Relaxed structures: Bi2OS2

In Bi2OS2, one S atom in 12 (4-fold site) was replaced by P, As or Sb. All runs used one cell of 30 atoms, in which the atoms and the lattice relaxed.

Bi2OS2 (Cmme), relaxed in rVV10:
{"group": "Cmme", "cell": {"a": 5.662, "b": 5.678, "c": 14.158}, "sites": [["Bi", "4g", 0, 0.25, 0.0903], ["Bi", "4g", 0, 0.25, 0.6324], ["O", "4a", 0.25, 0, 0], ["S", "4g", 0, 0.25, 0.3968], ["S", "4g", 0, 0.25, 0.8123]]}

Bi2OS2 (Cmme), relaxed in HSE06+D3(BJ):
{"group": "Cmme", "cell": {"a": 5.522, "b": 5.537, "c": 13.644}, "sites": [["Bi", "4g", 0, 0.25, 0.0912], ["Bi", "4g", 0, 0.25, 0.6315], ["O", "4a", 0.25, 0, 0], ["S", "4g", 0, 0.25, 0.392], ["S", "4g", 0, 0.25, 0.8127]]}

P substituting for S (4-fold site) in Bi2OS2 (Cmme), 1 in 12, spin-polarized, relaxed in rVV10:
30
Lattice="-4.0011 -4.0011 0 -4.0156 8.0167 0 0 0 -14.1621" pbc="T T T"
Bi -2.001 0.001 -12.891
Bi -6.014 4.013 -12.888
Bi -2.01 4.01 -12.891
S -3.987 -2.015 -11.511
S -4.025 2.025 -11.511
S -4.013 6.014 -11.511
Bi -3.985 -2.016 -8.956
Bi -4.027 2.026 -8.956
Bi -4.013 6.014 -8.95
S -1.977 -0.024 -8.537
S -2.034 4.035 -8.537
P -6.014 4.013 -8.426
S -4.001 -2.001 -5.611
S -4.011 2.011 -5.611
S -4.013 6.014 -5.593
Bi -6.007 0.005 -5.214
Bi -2.005 0.004 -5.214
Bi -6.014 4.013 -5.239
S -6.008 0.006 -2.667
S -2.004 0.004 -2.667
S -6.014 4.013 -2.659
Bi -4.001 -2.001 -1.285
Bi -4.011 2.01 -1.285
Bi -4.013 6.014 -1.291
O -1.998 -1.997 -0.008
O -4.006 0.005 -0.006
O -0.003 -0.002 -0.008
O -6.013 2.007 -0.008
O -2.005 2.005 -0.006
O -4.008 4.013 -0.008

P substituting for S (4-fold site) in Bi2OS2 (Cmme), 1 in 12, spin-polarized, relaxed in r2SCAN+D3(BJ):
30
Lattice="-3.9264 -3.9264 0 -3.9528 7.8792 0 0 0 -13.9174" pbc="T T T"
Bi -1.967 0.004 -12.678
Bi -5.912 3.948 -12.666
Bi -1.977 3.94 -12.678
S -3.921 -1.969 -11.329
S -3.95 1.987 -11.329
S -3.948 5.912 -11.303
Bi -3.893 -1.997 -8.828
Bi -3.977 2.014 -8.828
Bi -3.948 5.912 -8.788
S -1.953 -0.01 -8.43
S -1.991 3.954 -8.43
P -5.912 3.948 -8.312
S -3.929 -1.96 -5.464
S -3.941 1.978 -5.464
S -3.948 5.912 -5.406
Bi -5.912 3.948 -5.17
Bi -5.901 0.011 -5.107
Bi -1.969 0.006 -5.107
S -5.899 0.01 -2.613
S -1.971 0.008 -2.613
S -5.912 3.948 -2.62
Bi -3.922 -1.968 -1.261
Bi -3.948 1.985 -1.261
Bi -3.948 5.912 -1.272
O -1.961 -1.961 -0.009
O -3.935 0.009 -0.009
O -0.003 -0.003 -0.009
O -5.91 1.978 -0.009
O -1.972 1.972 -0.009
O -3.941 3.947 -0.009

As substituting for S (4-fold site) in Bi2OS2 (Cmme), 1 in 12, spin-polarized, relaxed in rVV10:
30
Lattice="-4.0081 -4.0081 0 -4.0256 8.0337 0 0 0 -14.2416" pbc="T T T"
Bi -2.006 0.002 -12.976
Bi -6.027 4.023 -12.975
Bi -2.014 4.018 -12.976
S -3.993 -2.019 -11.579
S -4.035 2.031 -11.579
S -4.023 6.027 -11.621
Bi -4.023 6.027 -9.073
Bi -4.031 -1.981 -9.024
Bi -3.997 1.993 -9.024
S -1.972 -0.032 -8.598
S -2.047 4.051 -8.598
As -6.027 4.023 -8.395
S -4.01 -2.003 -5.645
S -4.018 2.014 -5.645
S -4.023 6.027 -5.635
Bi -6.019 0.007 -5.238
Bi -2.009 0.005 -5.238
Bi -6.027 4.023 -5.179
S -2.003 -0.002 -2.687
S -2.017 4.021 -2.687
S -6.027 4.023 -2.612
Bi -4.011 -2.001 -1.286
Bi -4.017 2.013 -1.286
Bi -4.023 6.027 -1.291
O -2.006 -1.996 -0.008
O -4.014 0.006 -0.009
O -0.008 0.002 -0.008
O -6.022 2.008 -0.008
O -2.01 2.01 -0.009
O -4.012 4.018 -0.008

As substituting for S (4-fold site) in Bi2OS2 (Cmme), 1 in 12, spin-polarized, relaxed in r2SCAN+D3(BJ):
30
Lattice="-3.9382 -3.9382 0 -3.95 7.8883 0 0 0 -14.0017" pbc="T T T"
Bi -5.911 0.004 -12.77
Bi -1.973 0.004 -12.77
Bi -5.917 3.948 -12.762
S -3.931 -1.976 -11.404
S -3.953 1.984 -11.404
S -3.948 5.917 -11.414
Bi -3.946 -1.961 -8.903
Bi -3.938 1.969 -8.903
Bi -3.948 5.917 -8.913
S -1.942 -0.027 -8.487
S -2.004 3.973 -8.487
As -5.917 3.948 -8.299
S -3.94 -1.968 -5.483
S -3.945 1.976 -5.483
S -3.948 5.917 -5.439
Bi -1.971 0.002 -5.122
Bi -5.917 3.948 -5.131
Bi -1.975 3.944 -5.122
S -1.971 0.002 -2.626
S -5.917 3.948 -2.59
S -1.975 3.944 -2.626
Bi -3.932 -1.975 -1.266
Bi -3.952 1.983 -1.266
Bi -3.948 5.917 -1.274
O -1.969 -1.964 -0.012
O -3.942 0.004 -0.014
O -0.005 0 -0.012
O -5.915 1.972 -0.012
O -1.973 1.973 -0.014
O -3.941 3.946 -0.012

Sb substituting for S (4-fold site) in Bi2OS2 (Cmme), 1 in 12, spin-polarized, relaxed in rVV10:
30
Lattice="-4.0189 -4.0189 0 -4.0382 8.0571 0 0 0 -14.4371" pbc="T T T"
Bi -6.035 0.006 -13.19
Bi -2.016 0.006 -13.19
Bi -6.044 4.035 -13.193
S -4.035 6.044 -11.857
S -4.008 -2.02 -11.771
S -4.042 2.033 -11.771
Bi -4.035 6.044 -9.324
Bi -4.091 -1.938 -9.222
Bi -3.96 1.951 -9.222
S -1.958 -0.051 -8.728
S -2.073 4.083 -8.728
Sb -6.044 4.035 -8.384
S -4.021 -2.007 -5.695
S -4.03 2.02 -5.695
S -4.035 6.044 -5.616
Bi -6.034 0.006 -5.275
Bi -2.017 0.007 -5.275
Bi -6.044 4.035 -5.113
S -2.007 -0.002 -2.717
S -2.025 4.034 -2.717
S -6.044 4.035 -2.552
Bi -4.022 -2.006 -1.3
Bi -4.028 2.019 -1.3
Bi -4.035 6.044 -1.299
O -2.015 -1.996 -0.016
O -4.025 0.006 -0.024
O -0.013 0.006 -0.016
O -6.036 2.009 -0.016
O -2.016 2.016 -0.024
O -4.018 4.026 -0.016

Sb substituting for S (4-fold site) in Bi2OS2 (Cmme), 1 in 12, spin-polarized, relaxed in r2SCAN+D3(BJ):
30
Lattice="-3.9538 -3.9538 0 -3.9687 7.9225 0 0 0 -14.2007" pbc="T T T"
Bi -5.934 0.003 -12.985
Bi -1.984 0.007 -12.985
Bi -5.943 3.966 -12.989
S -3.966 5.943 -11.67
S -3.943 -1.988 -11.586
S -3.975 1.998 -11.586
Bi -3.966 5.943 -9.188
Bi -4.02 -1.911 -9.088
Bi -3.897 1.921 -9.088
S -1.923 -0.054 -8.654
S -2.041 4.017 -8.654
Sb -5.943 3.966 -8.28
S -3.957 -1.974 -5.535
S -3.961 1.984 -5.535
S -3.966 5.943 -5.462
Bi -1.98 0.003 -5.162
Bi -1.984 3.961 -5.162
Bi -5.943 3.966 -5.038
S -1.974 -0.003 -2.656
S -1.99 3.967 -2.656
S -5.943 3.966 -2.51
Bi -3.953 -1.978 -1.275
Bi -3.965 1.988 -1.275
Bi -3.966 5.943 -1.279
O -1.983 -1.963 -0.016
O -3.959 0.005 -0.023
O -0.014 0.006 -0.016
O -5.935 1.973 -0.016
O -1.982 1.982 -0.023
O -3.95 3.958 -0.016
